Relaxed structures: InCuO

Hydrostatic pressure was applied to InCuO. The atoms and the lattice relaxed at each pressure.

InCuO (C2/c), unstable to distortion according to a learned potential, relaxed in PBEsol (VASP):
{"group": "C2/c", "cell": {"a": 6.784, "b": 6.499, "c": 10.036, "beta": 104.67}, "sites": [["Cu", "4c", 0.25, 0.25, 0], ["Cu", "4e", 0, 0.4077, 0.75], ["In", "4d", 0.25, 0.25, 0.5], ["In", "4e", 0, 0.0267, 0.25], ["O", "8f", 0.2467, 0.4435, 0.8695]]}

InCuO (C2/c), at 2.5 GPa, relaxed in r2SCAN (VASP):
{"group": "C2/c", "cell": {"a": 6.861, "b": 6.143, "c": 10.248, "beta": 106.76}, "sites": [["Cu", "4c", 0.25, 0.25, 0], ["Cu", "4e", 0, 0.4138, 0.75], ["In", "4d", 0.25, 0.25, 0.5], ["In", "4e", 0, 0.0447, 0.25], ["O", "8f", 0.2444, 0.0624, 0.1365]]}

InCuO (C2/c), at 2.5 GPa, relaxed in PBEsol (VASP):
{"group": "C2/c", "cell": {"a": 6.736, "b": 6.11, "c": 10.332, "beta": 107.58}, "sites": [["Cu", "4d", 0.25, 0.25, 0.5], ["Cu", "4e", 0, 0.4162, 0.25], ["In", "4c", 0.25, 0.25, 0], ["In", "4e", 0, 0.0356, 0.75], ["O", "8f", 0.2398, 0.0622, 0.634]]}

InCuO (C2/c), at 5 GPa, relaxed in r2SCAN (VASP):
{"group": "C2/c", "cell": {"a": 6.756, "b": 5.934, "c": 10.403, "beta": 108.57}, "sites": [["Cu", "4b", 0, 0.5, 0], ["Cu", "4e", 0, 0.3323, 0.75], ["In", "4a", 0, 0, 0], ["In", "4e", 0, 0.2059, 0.25], ["O", "8f", 0.1529, 0.316, 0.636]]}

InCuO (C2/c), at 5 GPa, relaxed in PBEsol (VASP):
{"group": "C2/c", "cell": {"a": 6.643, "b": 5.832, "c": 10.367, "beta": 106.52}, "sites": [["Cu", "4b", 0, 0.5, 0], ["Cu", "4e", 0, 0.3247, 0.75], ["In", "4a", 0, 0, 0], ["In", "4e", 0, 0.2116, 0.25], ["O", "8f", 0.157, 0.3171, 0.634]]}

InCuO (C2/c), at 10 GPa, relaxed in r2SCAN (VASP):
{"group": "C2/c", "cell": {"a": 6.52, "b": 5.68, "c": 10.139, "beta": 102.77}, "sites": [["Cu", "4a", 0, 0, 0], ["Cu", "4e", 0, 0.1821, 0.75], ["In", "4b", 0, 0.5, 0], ["In", "4e", 0, 0.2852, 0.25], ["O", "8f", 0.1678, 0.1811, 0.6305]]}

InCuO (C2/c), at 10 GPa, relaxed in PBEsol (VASP):
{"group": "C2/c", "cell": {"a": 6.33, "b": 5.588, "c": 10.219, "beta": 99.86}, "sites": [["Cu", "4a", 0, 0, 0], ["Cu", "4e", 0, 0.1865, 0.75], ["In", "4b", 0, 0.5, 0], ["In", "4e", 0, 0.2845, 0.25], ["O", "8f", 0.1708, 0.1796, 0.6262]]}
